Relaxed structures: SrCu2GeS4

In SrCu2GeS4, every S atom was replaced by O or Se. Each began in the structure of SrCu2GeS4, and the atoms and the lattice relaxed within its symmetry.

SrCu2GeS4 (P3221), relaxed in r2SCAN (VASP):
{"group": "P3_221", "cell": {"a": 6.138, "c": 15.208}, "sites": [["Cu", "6c", 0.0751, 0.4234, 0.0781], ["Ge", "3a", 0, 0.2858, "1/3"], ["S", "6c", 0.037, 0.5278, 0.448], ["S", "6c", 0.1018, 0.7672, 0.0022], ["Sr", "3b", 0, 0.4452, "5/6"]]}

SrCu2GeS4 (P3221), relaxed in MS0 (VASP):
{"group": "P3_221", "cell": {"a": 6.148, "c": 15.206}, "sites": [["Cu", "6c", 0.073, 0.4225, 0.0779], ["Ge", "3a", 0, 0.2867, "1/3"], ["S", "6c", 0.0397, 0.5288, 0.4478], ["S", "6c", 0.0988, 0.7651, 0.0021], ["Sr", "3b", 0, 0.4419, "5/6"]]}

SrCu2GeO4 (P3221), relaxed in PBEsol (VASP):
{"group": "P3_221", "cell": {"a": 5.216, "c": 12.931}, "sites": [["Cu", "6c", 0.1045, 0.3338, 0.0692], ["Ge", "3a", 0, 0.2817, "1/3"], ["O", "6c", 0.036, 0.4924, 0.4469], ["O", "6c", 0.0741, 0.7442, 0.9992], ["Sr", "3b", 0, 0.4227, "5/6"]]}

SrCu2GeO4 (P3221), relaxed in MS0 (VASP):
{"group": "P3_221", "cell": {"a": 5.287, "c": 13.02}, "sites": [["Cu", "6c", 0.1212, 0.3341, 0.0674], ["Ge", "3a", 0, 0.2715, "1/3"], ["O", "6c", 0.0377, 0.4816, 0.4448], ["O", "6c", 0.0786, 0.7578, 0.9975], ["Sr", "3b", 0, 0.4318, "5/6"]]}

SrCu2GeSe4 (P3221), relaxed in PBEsol (VASP):
{"group": "P3_221", "cell": {"a": 6.395, "c": 15.931}, "sites": [["Cu", "6c", 0.0812, 0.4331, 0.079], ["Ge", "3a", 0, 0.286, "1/3"], ["Se", "6c", 0.0271, 0.533, 0.4496], ["Se", "6c", 0.1134, 0.7723, 0.0022], ["Sr", "3b", 0, 0.4644, "5/6"]]}

SrCu2GeSe4 (P3221), held on the lattice of SrCu2GeS4, relaxed in r2SCAN (VASP):
{"group": "P3_221", "cell": {"a": 6.139, "c": 15.21}, "sites": [["Cu", "6c", 0.0816, 0.4197, 0.0795], ["Ge", "3a", 0, 0.285, "1/3"], ["Se", "6c", 0.0043, 0.53, 0.4487], ["Se", "6c", 0.1201, 0.7835, 0.0095], ["Sr", "3b", 0, 0.4943, "5/6"]]}

SrCu2GeSe4 (P3221), held on the lattice of SrCu2GeS4, relaxed in PBEsol (VASP):
{"group": "P3_221", "cell": {"a": 6.087, "c": 15.079}, "sites": [["Cu", "6c", 0.0853, 0.4226, 0.0793], ["Ge", "3a", 0, 0.2859, "1/3"], ["Se", "6c", 0.0063, 0.5377, 0.2176], ["Se", "6c", 0.1267, 0.791, 0.0124], ["Sr", "3b", 0, 0.514, "5/6"]]}

SrCu2GeSe4 (P3221), held on the lattice of SrCu2GeS4, relaxed in MS0 (VASP):
{"group": "P3_221", "cell": {"a": 6.146, "c": 15.207}, "sites": [["Cu", "6c", 0.0842, 0.4232, 0.0783], ["Ge", "3a", 0, 0.2842, "1/3"], ["Se", "6c", 0.0082, 0.5293, 0.4494], ["Se", "6c", 0.1199, 0.7829, 0.0088], ["Sr", "3b", 0, 0.4907, "5/6"]]}
